CrAl3O6 (R3)

The starting structure is Materials Project mp-1228485.

Method
VASP relaxed the atoms and the lattice in PBE+U, with PBE PAW potentials (O, Al, Cr_pv), a 520 eV cutoff, Gaussian smearing of 0.05 eV, U = 3.7 eV on Cr d and 5×4×3 k-points along the computed cell's own vectors. r2SCAN was run once at that geometry, with no U, from the same starting spins. Its potential for Cr has the 3p shell in the core. The spins are collinear and spin–orbit coupling is left out, so no moment has an orbital part. An atom's moment is the part within a sphere round it, so the atoms' moments needn't add up to the cell's. In a test, such moments on V to Ni lay typically 0.2 to 0.4 μB from measured ordered moments. In a test, a search of spin orders like the one below ended with antiparallel spins for three in four known antiferromagnets, and with parallel ones for seven in eight ferromagnets.

Computing times, on virtual CPUs of a shared Intel Xeon server
Method | k-points | Work | Runs | Total CPU time
PBE+U (VASP) | 5×4×3 | 1 cell of 20 atoms, relaxed | 7 | 74 min
r2SCAN (VASP) | 5×4×3 | 1 cell of 20 atoms, fixed geometry | 1 | 25 min
A total includes any relaxation, mostly from another method's geometry, and further runs for band edges, spin states, other properties or references, whose cells and meshes can differ.

The PBE+U formation energy is against the pure elements, each relaxed by the same method but with no U on Cr. It includes the fitted corrections of Wang et al. (2021) that the Materials Project uses: −0.687 eV for each O and −1.999 eV for each Cr. In a test on known compounds, such values lay typically 0.05 eV per atom from measured enthalpies, and over 0.18 in one case of ten. It doesn't show whether the crystal is stable against other compounds.

Results
Net spin moment of the 20-atom cell: PBE+U gives 0.00 μB, r2SCAN gives 0.00 μB
Formation energy: PBE+U gives −3.148 eV/atom
Volume: PBE+U gives 9.14 Å³ per atom

In PBE+U the state given has antiparallel spins that cancel, and a gap at the computed k-points. Its spins started with sizes of 4 μB on Cr. The cell was doubled to hold this order. The crystal was first relaxed from a start with parallel spins, and two other patterns of signs were then tried at that geometry. The lower lay 1 meV per atom of Cr below the first state, so it was relaxed in its turn and is the one given. The first had parallel spins, with a net moment of 6.00 μB for this cell. So small a difference leaves the true order open. The relaxation kept the symmetry of the atoms and their starting spins. Any distortions of under 0.02 Å were then averaged out.

Structure
The crystal is trigonal (R3). Its 20-atom cell in extended XYZ format, in Å:
20
Lattice="2.4407 -4.2273 0 -2.4407 -1.4091 -4.428 4.8813 2.8182 -4.428" pbc="T T T"
O 3.356 0.019 -3.316
O 5.628 -1.33 -3.316
O 3.219 -2.916 -3.316
O 1.653 -0.184 -1.144
O 1.773 0.114 -5.572
O 1.455 -2.749 -5.572
O 0.916 -4.209 -3.316
O 0.746 -1.33 -3.316
O 3.219 -0.098 -7.744
O 4.093 -1.593 -5.572
O 1.773 -2.704 -1.144
O 3.896 1.479 -5.572
Al 0 0 -1.976
Al 2.441 1.409 -4.21
Al 2.441 1.409 -6.9
Al 2.441 -1.409 -6.404
Al 0 -2.818 -4.21
Al 2.441 -1.409 -2.472
Cr 0 0 -4.67
Cr 4.881 0 -4.67

Spin moments in μB, in the same order of atoms:
PBE+U: 0.01 0.01 −0.01 −0.01 −0.01 −0.01 −0.01 −0.01 0.01 0.01 0.01 0.01 0.00 0.00 0.00 0.00 0.00 0.00 2.93 −2.93
r2SCAN: 0.01 0.00 −0.01 0.00 0.00 0.00 −0.01 0.00 0.01 0.00 0.00 0.00 0.00 0.00 0.00 0.00 0.00 0.00 2.88 −2.88